Relaxed structures: Mg3HgZn2S6

The Mg and Hg atoms of Mg3HgZn2S6 were arranged in different patterns on the sites that they share. All patterns used one cell of 24 atoms with 8 of these sites, and the atoms and the lattice relaxed.

Mg3HgZn2S6 (P1), Cm order with 33% unlike pairs, relaxed in PBEsol (VASP):
24
Lattice="-7.3427 1.975 -0.0439 0 7.9001 0.0002 2.4806 -3.9503 -9.0176" pbc="T T T"
Hg -0.922 -1.974 -8.539
Hg -0.922 1.976 -8.539
Zn -4.332 0 -8.069
Zn -4.332 3.951 -8.069
S -4.48 1.975 -6.791
S -4.48 5.925 -6.791
S -0.579 -1.975 -6.025
S -0.579 1.975 -6.025
Mg 0.735 0 -5.532
Mg 0.735 3.95 -5.532
Mg -2.802 1.975 -5.003
Mg -2.802 5.925 -5.003
S -2.931 0 -3.576
S -2.931 3.95 -3.576
S -6.157 1.975 -3.169
S -6.157 5.925 -3.169
Zn -5.031 3.95 -2.546
Zn -5.031 7.9 -2.546
Mg -1.019 -0.001 -2.028
Mg -1.019 3.95 -2.028
S -1.133 1.975 -0.622
S -1.133 5.925 -0.622
S -4.812 3.951 -0.237
S -4.812 7.901 -0.236

Mg3HgZn2S6 (P1), P1 order with 47% unlike pairs, relaxed in PBEsol (VASP):
24
Lattice="-7.3024 1.9625 -0.0172 0.0058 7.8714 -0.0034 2.4992 -3.93 -9.1071" pbc="T T T"
Mg -0.929 1.973 -8.652
Mg -0.941 -1.959 -8.599
Zn -4.258 0.006 -8.198
Zn -4.265 3.932 -8.179
S -4.454 1.961 -6.911
S -4.32 5.913 -6.907
S -0.485 1.911 -6.263
S -0.591 -1.888 -6.19
Mg 0.8 -0.012 -5.555
Hg 0.817 3.97 -5.577
Hg -2.705 1.943 -5.064
Mg -2.732 5.903 -5.052
S -2.919 3.982 -3.57
S -2.929 -0.068 -3.539
S -6.138 1.964 -3.147
S -6.145 5.901 -3.074
Zn -4.998 3.923 -2.514
Zn -5.004 7.876 -2.487
Mg -1.023 0.002 -1.995
Mg -1.052 3.93 -1.982
S -1.232 1.959 -0.571
S -1.208 5.91 -0.582
S -4.706 3.933 -0.207
S -4.707 7.875 -0.181

Mg3HgZn2S6 (P1), Cm order with 40% unlike pairs, relaxed in PBEsol (VASP):
24
Lattice="-7.2917 1.9739 -0.0065 -0.0003 7.8947 0.0006 2.5101 -3.9482 -9.1074" pbc="T T T"
Mg -0.927 -1.974 -8.629
Mg -0.927 1.973 -8.628
Zn -4.259 -0.001 -8.162
Zn -4.259 3.947 -8.161
S -4.429 1.973 -6.895
S -4.429 5.92 -6.895
S -0.43 -1.974 -6.239
S -0.43 1.973 -6.239
Mg 0.802 -0.001 -5.56
Mg 0.802 3.947 -5.56
Hg -2.671 1.973 -5.068
Hg -2.671 5.92 -5.068
S -2.926 -0.001 -3.501
S -2.926 3.947 -3.5
S -6.142 1.975 -3.138
S -6.142 5.922 -3.137
Zn -5.025 3.949 -2.485
Zn -5.025 7.896 -2.485
Mg -1.016 0 -1.977
Mg -1.017 3.947 -1.977
S -1.223 1.973 -0.579
S -1.223 5.92 -0.579
S -4.719 3.948 -0.175
S -4.719 7.895 -0.175
